LuBiV2O8 (I-4)

This crystal was derived from LuVO4 (C2/c) by replacing 50% of the Lu by Bi in an ordered pattern.

How was it computed?
VASP relaxed the cell in PBE, with PBE PAW potentials (O, V_sv, Lu_3, Bi_d), a 520 eV cutoff, Gaussian smearing of 0.02 eV. That geometry also served for mBJ (VASP). A copy was also relaxed with local-orbital PBE+U (SIESTA; U = 3.5 eV on V 3d).

Computing times, on virtual CPUs of a shared server
Method | k-points | One run
PBE (VASP) | 7×7×7 | not given
PBE+U (SIESTA) | 7×7×7 | 3.4 min on 4 CPUs
mBJ (VASP) | 7×7×7 | not given
One run is the wall time to compute the 12-atom cell from scratch, at fixed geometry with those k-points, plus any analysis of its bands, orbitals and charges, which differs between methods.

Spin-orbit coupling is left out of the properties listed below, though the crystal holds Bi. PBE (VASP): With the Lu_3 pseudopotential, Lu's bonds to O and F come out up to about 1% shorter than in all-electron runs with the same functional, and volumes up to 4% smaller. In mBJ, the conduction edge lies off the points of symmetry and was only roughly located, which at times puts the electron mass 10% or more off. In PBE, the valence edge lies off the points of symmetry and was only roughly located, which at times puts the hole mass 10% or more off.

What does the calculation predict?
Property | Method and value
Band gap (eV) | PBE gives 2.35, mBJ gives 2.90, PBE+U gives 2.58
Formation energy (eV/atom) | PBE gives −2.492
Volume per atom (Å³) | PBE gives 12.28, PBE+U gives 12.57
Harmonic-mean electron mass (m_e) | mBJ gives 3.084, PBE+U gives 2.709
Harmonic-mean hole mass (m_e) | PBE gives 1.37, PBE+U gives 1.39

In PBE the gap is nearly direct; the valence edge is mainly O p; the conduction edge is mainly V d.

What is known of its stability?
At 0 K, the machine-learned potential MACE-MPA-0 finds no imaginary vibration in a supercell of 24 atoms. Its PBE energy of mixing from LuVO4 and BiVO4 in the I41/a structure is +10 meV/atom.

Where are the atoms?
The crystal is tetragonal, I-4 (No. 82), with a = 5.082 Å, c = 11.411 Å. Its sites are O 8g (0.254, 0.154, 0.4241), 8g (0.135, 0.246, 0.1670); V 2c (0, 1/2, 1/4), 2b (0, 0, 1/2); Bi 2d (1/2, 0, 1/4); Lu 2a (0, 0, 0). Lu has 8 O at 2.32 to 2.38 Å; V has 4 O at 1.74 Å; Bi has 8 O at 2.43 to 2.48 Å.